Relaxed structures: Pd6Sn2Te

One point defect at a time was put into Pd6Sn2Te: Pd vacancy (12-fold site); Sn vacancy; Pd-on-Sn antisite. The perfect cell has 27 atoms. Its lattice was held, and the atoms relaxed.

Pd6Sn2Te (P-62m), relaxed in r2SCAN:
{"group": "P-62m", "cell": {"a": 7.454, "c": 3.244}, "sites": [["Pd", "3f", 0, 0.705, 0], ["Pd", "3g", 0, 0.3762, 0.5], ["Sn", "2c", "1/3", "2/3", 0], ["Te", "1b", 0, 0, 0.5]]}

Pd6Sn2Te (P-62m), relaxed in PBEsol:
{"group": "P-62m", "cell": {"a": 7.435, "c": 3.169}, "sites": [["Pd", "3f", 0, 0.7038, 0], ["Pd", "3g", 0, 0.3722, 0.5], ["Sn", "2c", "1/3", "2/3", 0], ["Te", "1b", 0, 0, 0.5]]}

Pd6Sn2Te (P-62m), relaxed in r2SCAN+SOC:
{"group": "P-62m", "cell": {"a": 7.452, "c": 3.246}, "sites": [["Pd", "3f", 0, 0.2951, 0], ["Pd", "3g", 0, 0.6237, 0.5], ["Sn", "2c", "1/3", "2/3", 0], ["Te", "1b", 0, 0, 0.5]]}

A neutral Pd vacancy (12-fold site) in Pd6Sn2Te (P-62m), 27-atom cell, relaxed in r2SCAN:
{"group": "Amm2", "cell": {"a": 9.733, "b": 12.911, "c": 7.454}, "sites": [["Pd", "2b", 0.5, 0, 0.3741], ["Pd", "4c", 0.1636, 0, 0.3758], ["Pd", "4c", 0.3373, 0, 0.7047], ["Pd", "4d", 0, 0.1511, 0.1496], ["Pd", "4e", 0.5, 0.1916, 0.8127], ["Pd", "8f", 0.1658, 0.1872, 0.8113], ["Pd", "8f", 0.3286, 0.1459, 0.1456], ["Sn", "4d", 0, 0.1575, 0.5108], ["Sn", "8f", 0.3313, 0.1664, 0.5003], ["Te", "2b", 0.5, 0, 0.0026], ["Te", "4c", 0.1616, 0, 0.9917]]}

A neutral Pd vacancy (12-fold site) in Pd6Sn2Te (P-62m), 27-atom cell, relaxed in PBEsol:
{"group": "Amm2", "cell": {"a": 9.507, "b": 12.878, "c": 7.435}, "sites": [["Pd", "2b", 0.5, 0, 0.6298], ["Pd", "4c", 0.1644, 0, 0.6303], ["Pd", "4c", 0.3365, 0, 0.2972], ["Pd", "4d", 0, 0.152, 0.8492], ["Pd", "4e", 0.5, 0.189, 0.1859], ["Pd", "8f", 0.166, 0.1857, 0.1854], ["Pd", "8f", 0.3295, 0.1464, 0.8539], ["Sn", "4d", 0, 0.1562, 0.4877], ["Sn", "8f", 0.3316, 0.1665, 0.5], ["Te", "2b", 0.5, 0, 0.9988], ["Te", "4c", 0.1615, 0, 0.0087]]}

A neutral Pd vacancy (12-fold site) in Pd6Sn2Te (P-62m), 27-atom cell, relaxed in r2SCAN+SOC:
{"group": "Amm2", "cell": {"a": 9.738, "b": 12.907, "c": 7.452}, "sites": [["Pd", "2b", 0.5, 0, 0.6258], ["Pd", "4c", 0.1635, 0, 0.624], ["Pd", "4c", 0.3374, 0, 0.2954], ["Pd", "4d", 0, 0.1511, 0.8503], ["Pd", "4e", 0.5, 0.1918, 0.1874], ["Pd", "8f", 0.1659, 0.1872, 0.1888], ["Pd", "8f", 0.3285, 0.1459, 0.8544], ["Sn", "4d", 0, 0.1574, 0.4891], ["Sn", "8f", 0.3313, 0.1664, 0.4997], ["Te", "2b", 0.5, 0, 0.9973], ["Te", "4c", 0.1615, 0, 0.0085]]}

A neutral Sn vacancy in Pd6Sn2Te (P-62m), 27-atom cell, relaxed in r2SCAN:
{"group": "P-6", "cell": {"a": 7.454, "c": 9.733}, "sites": [["Pd", "3j", 0.0233, 0.319, 0], ["Pd", "3k", 0.0044, 0.623, 0.5], ["Pd", "6l", 0.0062, 0.2985, 0.3341], ["Pd", "6l", 0.3798, 0.364, 0.1665], ["Sn", "1e", "2/3", "1/3", 0], ["Sn", "2h", "1/3", "2/3", 0.2911], ["Sn", "2i", "2/3", "1/3", 0.3367], ["Te", "1b", 0, 0, 0.5], ["Te", "2g", 0, 0, 0.1589]]}

A neutral Sn vacancy in Pd6Sn2Te (P-62m), 27-atom cell, relaxed in PBEsol:
{"group": "P-6", "cell": {"a": 7.435, "c": 9.507}, "sites": [["Pd", "3j", 0.0251, 0.3223, 0], ["Pd", "3k", 0.006, 0.6272, 0.5], ["Pd", "6l", 0.0057, 0.2995, 0.3344], ["Pd", "6l", 0.3753, 0.3596, 0.1658], ["Sn", "1e", "2/3", "1/3", 0], ["Sn", "2h", "1/3", "2/3", 0.2889], ["Sn", "2i", "2/3", "1/3", 0.3365], ["Te", "1b", 0, 0, 0.5], ["Te", "2g", 0, 0, 0.1596]]}

A neutral Sn vacancy in Pd6Sn2Te (P-62m), 27-atom cell, relaxed in r2SCAN+SOC:
{"group": "P-6", "cell": {"a": 7.452, "c": 9.738}, "sites": [["Pd", "3j", 0.0233, 0.3192, 0], ["Pd", "3k", 0.0044, 0.623, 0.5], ["Pd", "6l", 0.0061, 0.2985, 0.3341], ["Pd", "6l", 0.3798, 0.3641, 0.1665], ["Sn", "1e", "2/3", "1/3", 0], ["Sn", "2h", "1/3", "2/3", 0.2915], ["Sn", "2i", "2/3", "1/3", 0.3367], ["Te", "1b", 0, 0, 0.5], ["Te", "2g", 0, 0, 0.1589]]}

A neutral Pd-on-Sn antisite in Pd6Sn2Te (P-62m), 27-atom cell, relaxed in r2SCAN:
{"group": "P-6", "cell": {"a": 7.454, "c": 9.733}, "sites": [["Pd", "1c", "1/3", "2/3", 0], ["Pd", "3j", 0.2933, 0.004, 0], ["Pd", "3k", 0.0092, 0.6247, 0.5], ["Pd", "6l", 0.0026, 0.2961, 0.3356], ["Pd", "6l", 0.3819, 0.3687, 0.1683], ["Sn", "1e", "2/3", "1/3", 0], ["Sn", "2h", "1/3", "2/3", 0.2983], ["Sn", "2i", "2/3", "1/3", 0.337], ["Te", "1b", 0, 0, 0.5], ["Te", "2g", 0, 0, 0.1649]]}

A neutral Pd-on-Sn antisite in Pd6Sn2Te (P-62m), 27-atom cell, relaxed in PBEsol:
{"group": "P-6", "cell": {"a": 7.435, "c": 9.507}, "sites": [["Pd", "1c", "1/3", "2/3", 0], ["Pd", "3j", 0.2948, 0.0021, 0], ["Pd", "3k", 0.0093, 0.6287, 0.5], ["Pd", "6l", 0.0012, 0.2965, 0.3354], ["Pd", "6l", 0.3762, 0.366, 0.1669], ["Sn", "1e", "2/3", "1/3", 0], ["Sn", "2h", "1/3", "2/3", 0.3017], ["Sn", "2i", "2/3", "1/3", 0.3358], ["Te", "1b", 0, 0, 0.5], ["Te", "2g", 0, 0, 0.1651]]}

A neutral Pd-on-Sn antisite in Pd6Sn2Te (P-62m), 27-atom cell, relaxed in r2SCAN+SOC:
{"group": "P-6", "cell": {"a": 7.452, "c": 9.738}, "sites": [["Pd", "1c", "1/3", "2/3", 0], ["Pd", "3j", 0.2934, 0.0041, 0], ["Pd", "3k", 0.0087, 0.6246, 0.5], ["Pd", "6l", 0.0026, 0.2962, 0.3357], ["Pd", "6l", 0.3819, 0.3688, 0.1684], ["Sn", "1e", "2/3", "1/3", 0], ["Sn", "2h", "1/3", "2/3", 0.2982], ["Sn", "2i", "2/3", "1/3", 0.337], ["Te", "1b", 0, 0, 0.5], ["Te", "2g", 0, 0, 0.1649]]}
